Relaxed structures: AlB3N2As2

In AlB3N2As2, every Al atom was replaced by Ga or In. Each began in the structure of AlB3N2As2, and the atoms and the lattice relaxed within its symmetry.

AlB3N2As2 (P-6m2), unstable to distortion according to a learned potential, relaxed in vdW-DF3-opt1 (Quantum ESPRESSO):
{"group": "P-6m2", "cell": {"a": 3.489, "c": 11.247}, "sites": [["Al", "1b", 0, 0, 0.5], ["As", "1c", "1/3", "2/3", 0], ["As", "1d", "1/3", "2/3", 0.5], ["B", "1a", 0, 0, 0], ["B", "2i", "2/3", "1/3", 0.2846], ["N", "2g", 0, 0, 0.2998]]}

AlB3N2As2 (P-6m2), unstable to distortion according to a learned potential, relaxed in LDA (SIESTA):
{"group": "P-6m2", "cell": {"a": 3.472, "c": 10.795}, "sites": [["Al", "1b", 0, 0, 0.5], ["As", "1c", "1/3", "2/3", 0], ["As", "1d", "1/3", "2/3", 0.5], ["B", "1a", 0, 0, 0], ["B", "2i", "2/3", "1/3", 0.284], ["N", "2g", 0, 0, 0.2989]]}

GaB3N2As2 (P-6m2), unstable to distortion according to a learned potential, relaxed in vdW-DF3-opt1 (Quantum ESPRESSO):
{"group": "P-6m2", "cell": {"a": 3.378, "c": 13.618}, "sites": [["As", "1c", "1/3", "2/3", 0], ["As", "1d", "1/3", "2/3", 0.5], ["B", "1a", 0, 0, 0], ["B", "2i", "2/3", "1/3", 0.2548], ["Ga", "1b", 0, 0, 0.5], ["N", "2g", 0, 0, 0.2558]]}

GaB3N2As2 (P-6m2), unstable to distortion according to a learned potential, relaxed in LDA (SIESTA):
{"group": "P-6m2", "cell": {"a": 3.357, "c": 13.308}, "sites": [["As", "1c", "1/3", "2/3", 0], ["As", "1d", "1/3", "2/3", 0.5], ["B", "1a", 0, 0, 0], ["B", "2i", "2/3", "1/3", 0.2559], ["Ga", "1b", 0, 0, 0.5], ["N", "2g", 0, 0, 0.2568]]}

InB3N2As2 (P-6m2), unstable to distortion according to a learned potential, relaxed in vdW-DF3-opt1 (Quantum ESPRESSO):
{"group": "P-6m2", "cell": {"a": 3.7, "c": 11.591}, "sites": [["As", "1c", "1/3", "2/3", 0], ["As", "1d", "1/3", "2/3", 0.5], ["B", "1a", 0, 0, 0], ["B", "2i", "2/3", "1/3", 0.2605], ["In", "1b", 0, 0, 0.5], ["N", "2g", 0, 0, 0.2768]]}

GaB3N2As2 (P-6m2), held on the lattice of AlB3N2As2, relaxed in rev-vdW-DF2 (VASP):
{"group": "P-6m2", "cell": {"a": 3.505, "c": 11.259}, "sites": [["As", "1c", "1/3", "2/3", 0], ["As", "1d", "1/3", "2/3", 0.5], ["B", "1a", 0, 0, 0], ["B", "2i", "2/3", "1/3", 0.2605], ["Ga", "1b", 0, 0, 0.5], ["N", "2g", 0, 0, 0.2722]]}

GaB3N2As2 (P-6m2), held on the lattice of AlB3N2As2, relaxed in vdW-DF3-opt1 (Quantum ESPRESSO):
{"group": "P-6m2", "cell": {"a": 3.489, "c": 11.252}, "sites": [["As", "1c", "1/3", "2/3", 0], ["As", "1d", "1/3", "2/3", 0.5], ["B", "1a", 0, 0, 0], ["B", "2i", "2/3", "1/3", 0.2602], ["Ga", "1b", 0, 0, 0.5], ["N", "2g", 0, 0, 0.2708]]}

GaB3N2As2 (P-6m2), held on the lattice of AlB3N2As2, relaxed in LDA (SIESTA):
{"group": "P-6m2", "cell": {"a": 3.473, "c": 10.804}, "sites": [["As", "1c", "1/3", "2/3", 0], ["As", "1d", "1/3", "2/3", 0.5], ["B", "1a", 0, 0, 0], ["B", "2i", "2/3", "1/3", 0.258], ["Ga", "1b", 0, 0, 0.5], ["N", "2g", 0, 0, 0.2678]]}
